Relaxed structures: Mg2As2O7

In Mg2As2O7, every Mg atom was replaced by Ca, Zn or Cd. Each began in the structure of Mg2As2O7, and the atoms and the lattice relaxed within its symmetry.

Mg2As2O7 (C2/m), relaxed in PBEsol (VASP):
{"group": "C2/m", "cell": {"a": 6.474, "b": 8.614, "c": 4.801, "beta": 102.49}, "sites": [["As", "4i", 0.2407, 0, 0.898], ["Mg", "4h", 0, 0.3097, 0.5], ["O", "2a", 0, 0, 0], ["O", "4i", 0.0908, 0.5, 0.7737], ["O", "8j", 0.2358, 0.1661, 0.707]]}

Mg2As2O7 (C2/m), relaxed in PBE (CP2K):
{"group": "C2/m", "cell": {"a": 6.697, "b": 8.737, "c": 4.829, "beta": 103.26}, "sites": [["As", "4i", 0.2349, 0, 0.8997], ["Mg", "4h", 0, 0.3112, 0.5], ["O", "2a", 0, 0, 0], ["O", "4i", 0.0961, 0.5, 0.7734], ["O", "8j", 0.2357, 0.1642, 0.7082]]}

Ca2As2O7 (C2/m), relaxed in PBEsol (VASP):
{"group": "C2/m", "cell": {"a": 7.052, "b": 9.338, "c": 4.931, "beta": 101.52}, "sites": [["As", "4i", 0.2286, 0, 0.908], ["Ca", "4h", 0, 0.3064, 0.5], ["O", "2a", 0, 0, 0], ["O", "4i", 0.1141, 0.5, 0.7843], ["O", "8j", 0.2353, 0.1514, 0.7212]]}

Ca2As2O7 (C2/m), relaxed in PBE (CP2K):
{"group": "C2/m", "cell": {"a": 7.201, "b": 9.465, "c": 4.967, "beta": 101.71}, "sites": [["As", "4i", 0.2269, 0, 0.9084], ["Ca", "4h", 0, 0.306, 0.5], ["O", "2a", 0, 0, 0], ["O", "4i", 0.1169, 0.5, 0.7842], ["O", "8j", 0.235, 0.1507, 0.7224]]}

Zn2As2O7 (C2/m), unstable to distortion according to a learned potential, relaxed in PBEsol (VASP):
{"group": "C2/m", "cell": {"a": 6.465, "b": 8.589, "c": 4.824, "beta": 102.25}, "sites": [["As", "4i", 0.242, 0, 0.8993], ["O", "2a", 0, 0, 0], ["O", "4i", 0.0878, 0.5, 0.774], ["O", "8j", 0.2367, 0.1681, 0.7102], ["Zn", "4h", 0, 0.3054, 0.5]]}

Cd2As2O7 (C2/m), relaxed in PBEsol (VASP):
{"group": "C2/m", "cell": {"a": 6.984, "b": 9.097, "c": 4.906, "beta": 101.58}, "sites": [["As", "4i", 0.23, 0, 0.9091], ["Cd", "4h", 0, 0.3034, 0.5], ["O", "2a", 0, 0, 0], ["O", "4i", 0.1097, 0.5, 0.7816], ["O", "8j", 0.2372, 0.1567, 0.7227]]}

Cd2As2O7 (C2/m), held on the lattice of Mg2As2O7, relaxed in PBEsol (VASP):
{"group": "C2/m", "cell": {"a": 6.474, "b": 8.613, "c": 4.801, "beta": 102.49}, "sites": [["As", "4i", 0.246, 0, 0.9182], ["Cd", "4h", 0, 0.2901, 0.5], ["O", "2a", 0, 0, 0], ["O", "4i", 0.0927, 0.5, 0.7611], ["O", "8j", 0.2459, 0.3305, 0.2491]]}

Cd2As2O7 (C2/m), held on the lattice of Mg2As2O7, relaxed in PBE (CP2K):
{"group": "C2/m", "cell": {"a": 6.697, "b": 8.74, "c": 4.83, "beta": 103.28}, "sites": [["As", "4i", 0.2399, 0, 0.9177], ["Cd", "4h", 0, 0.2921, 0.5], ["O", "2a", 0, 0, 0], ["O", "4i", 0.099, 0.5, 0.7626], ["O", "8j", 0.2485, 0.3345, 0.2557]]}
